Relaxed structures: NaLaO2

Films of NaLaO2 with (110) faces were cut to different thicknesses. Each has the bulk's composition, and bare surfaces. The in-plane lattice was held at the bulk's, and all atoms relaxed.

The (110) surface of NaLaO2 (I41/amd), 5.1 Å film, relaxed in PBE:
12
Lattice="6.6979 0 0 -3.2337 5.8656 0 0 0 16.4061" pbc="T T F"
La 3.349 0 6.573
O 1.426 1.092 6.681
Na -1.617 2.933 6.689
O 2.038 4.774 6.681
La 0 0 8.203
O 4.393 1.361 8.203
Na 1.732 2.933 8.203
O -0.929 4.505 8.203
Na 3.349 0 9.717
O 0.268 1.776 9.725
O 3.197 4.089 9.725
La -1.617 2.933 9.833

The (110) surface of NaLaO2 (I41/amd), 6.8 Å film, relaxed in PBE:
16
Lattice="6.6979 0 0 -3.2337 5.8656 0 0 0 18.1091" pbc="T T F"
La 3.349 0 6.662
O 1.374 1.149 6.681
Na -1.617 2.933 6.65
O 2.09 4.717 6.681
Na 1.732 2.933 8.009
La 0 0 8.077
O 4.526 1.329 8.093
O -1.062 4.537 8.093
O 0.555 1.604 10.016
La -1.617 2.933 10.032
O 2.909 4.262 10.016
Na 3.349 0 10.1
O 3.707 1.784 11.429
La 1.732 2.933 11.447
O -0.243 4.082 11.429
Na 0 0 11.459

The (110) surface of NaLaO2 (I41/amd), 8.5 Å film, relaxed in PBE:
20
Lattice="6.6979 0 0 -3.2337 5.8656 0 0 0 19.8122" pbc="T T F"
La 3.349 0 6.617
O 1.384 1.117 6.697
Na -1.617 2.933 6.654
O 2.08 4.748 6.697
O 4.456 1.339 8.128
Na 1.732 2.933 8.071
O -0.992 4.526 8.128
La 0 0 8.16
Na 3.349 0 9.906
O 0.433 1.722 9.906
La -1.617 2.933 9.906
O 3.031 4.143 9.906
Na 0 0 11.742
O 3.987 1.616 11.684
La 1.732 2.933 11.653
O -0.523 4.249 11.684
O 1.422 1.181 13.115
O 2.042 4.685 13.115
La 3.349 0 13.196
Na -1.617 2.933 13.158

The (110) surface of NaLaO2 (I41/amd), 10.2 Å film, relaxed in PBE:
24
Lattice="6.6979 0 0 -3.2337 5.8656 0 0 0 21.5152" pbc="T T F"
La 3.349 0 6.634
O 1.382 1.13 6.686
Na -1.617 2.933 6.667
O 2.082 4.735 6.686
Na 1.732 2.933 8.031
La 0 0 8.121
O 4.48 1.337 8.121
O -1.016 4.529 8.121
Na 3.349 0 9.938
O 0.469 1.665 9.949
O 2.995 4.201 9.949
La -1.617 2.933 9.985
La 1.732 2.933 11.53
Na 0 0 11.578
O 3.818 1.665 11.566
O -0.354 4.201 11.566
La 3.349 0 13.394
O 1.131 1.337 13.394
O 2.333 4.529 13.394
Na -1.617 2.933 13.484
O 4.731 1.13 14.829
Na 1.732 2.933 14.849
O -1.267 4.735 14.829
La 0 0 14.882
